Nb2W3C5 (Cm)

This crystal was derived from Nb2W3N5 (Cm; itself made from WN by substitution) by replacing N by C.

We optimised the atoms and lattice with plane-wave PBE in VASP, keeping the symmetry. For comparison we relaxed it with the machine-learned potential PET-OMat-S.

Computing times, on virtual CPUs of a shared server
Method | k-points | One run
PBE (VASP) | 12×12×4 | 3.4 min on 4 CPUs
PET-OMat-S | n/a | under 1 s on 1 CPU
One run is the wall time to compute the 10-atom cell from scratch, at fixed geometry with those k-points, plus any analysis of its bands, orbitals and charges, which differs between methods.

The density of states is a broadened average over interpolated bands, and can be 20% or more from the value at the Fermi level itself. The formation energy's elemental references include diamond-cubic C.

Method | Formation energy (eV/atom) | Volume per atom (Å³) | Bulk modulus (GPa) | Density of states at E_F (states/eV per atom)
PBE | −0.191 | 10.94 | n/a | 0.53
PET-OMat-S | −0.189 | 11.01 | 331 | n/a

It has no band gap in PBE, and the states at the Fermi level are mainly W d and Nb d.

At 0 K, PET-OMat-S finds no imaginary vibration in a supercell of 40 atoms.

data_Nb2W3C5
_symmetry_space_group_name_H-M 'Cm'
_symmetry_Int_Tables_number 8
_cell_length_a 7.698
_cell_length_b 2.965
_cell_length_c 10.032
_cell_angle_alpha 90
_cell_angle_beta 107.07
_cell_angle_gamma 90
loop_
_atom_site_label
_atom_site_fract_x
_atom_site_fract_y
_atom_site_fract_z
C1 0.5992 0 0.0639
C2 0.4003 0 0.2621
C3 0.1968 0 0.4699
C4 0.0042 0 0.6648
C5 0.7988 0 0.8722
Nb1 0.6992 0 0.2992
Nb2 0.3012 0 0.7006
W1 0.102 0 0.9016
W2 0.8978 0 0.0988
W3 0.5006 0 0.5004